Relaxed structures: TaVO5

Biaxial strain was applied to TaVO5 in the (001) plane. Positive strain is tensile. Indices refer to the conventional cell of the ordered crystal (Pmc21). The atoms and the rest of the lattice relaxed, so that the only stress is the imposed one.

TaVO5 (Pmc21), relaxed in PBEsol (Quantum ESPRESSO):
{"group": "Pmc2_1", "cell": {"a": 3.395, "b": 11.672, "c": 5.452}, "sites": [["O", "2a", 0, 0.1527, 0.8056], ["O", "2a", 0, 0.377, 0.2276], ["O", "2b", 0.5, 0.0175, 0.4067], ["O", "2b", 0.5, 0.2547, 0.4792], ["O", "2b", 0.5, 0.4786, 0.5728], ["Ta", "2b", 0.5, 0.1158, 0.6683], ["V", "2b", 0.5, 0.392, 0.34]]}

TaVO5 (Pmc21), +1.5% biaxial strain in the (001) plane, relaxed in PBEsol (Quantum ESPRESSO):
{"group": "Pmc2_1", "cell": {"a": 3.446, "b": 11.838, "c": 5.428}, "sites": [["O", "2a", 0, 0.1448, 0.7859], ["O", "2a", 0, 0.3834, 0.2501], ["O", "2b", 0.5, 0.0224, 0.3784], ["O", "2b", 0.5, 0.2556, 0.479], ["O", "2b", 0.5, 0.4747, 0.5997], ["Ta", "2b", 0.5, 0.1136, 0.6502], ["V", "2b", 0.5, 0.3946, 0.3568]]}

TaVO5 (Pmc21), +3% biaxial strain in the (001) plane, relaxed in PBEsol (Quantum ESPRESSO) (doubtful):
{"group": "Pmc2_1", "cell": {"a": 3.497, "b": 12.013, "c": 5.381}, "sites": [["O", "2a", 0, 0.1358, 0.7608], ["O", "2a", 0, 0.3905, 0.2785], ["O", "2b", 0.5, 0.0286, 0.3411], ["O", "2b", 0.5, 0.2566, 0.4788], ["O", "2b", 0.5, 0.4695, 0.6351], ["Ta", "2b", 0.5, 0.111, 0.6264], ["V", "2b", 0.5, 0.3975, 0.3792]]}

TaVO5 (Pmc21), +4.5% biaxial strain in the (001) plane, relaxed in PBEsol (Quantum ESPRESSO):
{"group": "Pmc2_1", "cell": {"a": 3.548, "b": 12.188, "c": 5.278}, "sites": [["O", "2a", 0, 0.1264, 0.7325], ["O", "2a", 0, 0.3968, 0.3101], ["O", "2b", 0.5, 0.0359, 0.2965], ["O", "2b", 0.5, 0.2575, 0.48], ["O", "2b", 0.5, 0.4634, 0.6765], ["Ta", "2b", 0.5, 0.1084, 0.5991], ["V", "2b", 0.5, 0.3998, 0.4052]]}

TaVO5 (Pmc21), +4.5% biaxial strain in the (001) plane, other dimensions held, relaxed in PBEsol (Quantum ESPRESSO):
{"group": "Pmc2_1", "cell": {"a": 3.548, "b": 12.188, "c": 5.456}, "sites": [["O", "2a", 0, 0.1275, 0.7249], ["O", "2a", 0, 0.397, 0.3149], ["O", "2b", 0.5, 0.0309, 0.3111], ["O", "2b", 0.5, 0.2574, 0.4808], ["O", "2b", 0.5, 0.4668, 0.6643], ["Ta", "2b", 0.5, 0.1081, 0.5981], ["V", "2b", 0.5, 0.4, 0.4058]]}
